Relaxed structures: WMoAl10

One point defect at a time was put into WMoAl10: Al vacancy (site 2 of 5); Al vacancy (site 3 of 5); Al vacancy (site 5 of 5). The perfect cell has 36 atoms. Its lattice was held, and the atoms relaxed.

A neutral Al vacancy (site 2 of 5) in WMoAl10 (P312), 36-atom cell, relaxed in r2SCAN (VASP):
{"group": "R32", "cell": {"a": 8.426, "c": 26.493}, "sites": [["Al", "3b", 0, 0, 0.5], ["Al", "6c", 0, 0, 0.1659], ["Al", "6c", 0, 0, 0.3336], ["Al", "9d", 0, 0.3226, 0], ["Al", "9e", 0, 0.6668, 0.5], ["Al", "18f", 0.1056, 0.888, 0.0805], ["Al", "18f", 0.1078, 0.2237, 0.4168], ["Al", "18f", 0.11, 0.5551, 0.4164], ["Mo", "9e", 0, 0.3336, 0.5], ["W", "9d", 0, 0.6514, 0]]}

A neutral Al vacancy (site 2 of 5) in WMoAl10 (P312), 36-atom cell, relaxed in LDA (VASP):
{"group": "R32", "cell": {"a": 8.397, "c": 26.327}, "sites": [["Al", "3b", 0, 0, 0.5], ["Al", "6c", 0, 0, 0.166], ["Al", "6c", 0, 0, 0.3337], ["Al", "9d", 0, 0.3217, 0], ["Al", "9e", 0, 0.6668, 0.5], ["Al", "18f", 0.1057, 0.8879, 0.0803], ["Al", "18f", 0.1079, 0.2247, 0.4169], ["Al", "18f", 0.1093, 0.5549, 0.4165], ["Mo", "9e", 0, 0.3337, 0.5], ["W", "9d", 0, 0.6506, 0]]}

A neutral Al vacancy (site 3 of 5) in WMoAl10 (P312), 36-atom cell, relaxed in r2SCAN (VASP):
{"group": "R32", "cell": {"a": 8.426, "c": 26.493}, "sites": [["Al", "6c", 0, 0, 0.167], ["Al", "9d", 0, 0.3358, 0], ["Al", "9d", 0, 0.6661, 0], ["Al", "9e", 0, 0.3224, 0.5], ["Al", "18f", 0.1055, 0.8871, 0.4191], ["Al", "18f", 0.1075, 0.2208, 0.7498], ["Al", "18f", 0.1102, 0.8887, 0.0839], ["Mo", "9e", 0, 0.6513, 0.5], ["W", "3a", 0, 0, 0], ["W", "6c", 0, 0, 0.3345]]}

A neutral Al vacancy (site 3 of 5) in WMoAl10 (P312), 36-atom cell, relaxed in LDA (VASP):
{"group": "R32", "cell": {"a": 8.397, "c": 26.327}, "sites": [["Al", "6c", 0, 0, 0.333], ["Al", "9d", 0, 0.3211, 0], ["Al", "9e", 0, 0.3361, 0.5], ["Al", "9e", 0, 0.6659, 0.5], ["Al", "18f", 0.1039, 0.8863, 0.9194], ["Al", "18f", 0.1079, 0.2206, 0.2499], ["Al", "18f", 0.1091, 0.8881, 0.5839], ["Mo", "9d", 0, 0.6505, 0], ["W", "3b", 0, 0, 0.5], ["W", "6c", 0, 0, 0.1655]]}

A neutral Al vacancy (site 5 of 5) in WMoAl10 (P312), 36-atom cell, relaxed in r2SCAN (VASP):
{"group": "R32", "cell": {"a": 8.426, "c": 26.493}, "sites": [["Al", "6c", 0, 0, 0.3336], ["Al", "9d", 0, 0.6796, 0], ["Al", "9e", 0, 0.332, 0.5], ["Al", "9e", 0, 0.6654, 0.5], ["Al", "18f", 0.105, 0.2186, 0.0811], ["Al", "18f", 0.107, 0.8857, 0.4167], ["Al", "18f", 0.1094, 0.2215, 0.7496], ["Mo", "3b", 0, 0, 0.5], ["Mo", "6c", 0, 0, 0.1661], ["W", "9d", 0, 0.3495, 0]]}

A neutral Al vacancy (site 5 of 5) in WMoAl10 (P312), 36-atom cell, relaxed in LDA (VASP):
{"group": "R32", "cell": {"a": 8.397, "c": 26.327}, "sites": [["Al", "6c", 0, 0, 0.3336], ["Al", "9d", 0, 0.6809, 0], ["Al", "9e", 0, 0.3319, 0.5], ["Al", "9e", 0, 0.6653, 0.5], ["Al", "18f", 0.1035, 0.2176, 0.0809], ["Al", "18f", 0.1071, 0.8862, 0.4168], ["Al", "18f", 0.1083, 0.2208, 0.7497], ["Mo", "3b", 0, 0, 0.5], ["Mo", "6c", 0, 0, 0.166], ["W", "9d", 0, 0.3503, 0]]}
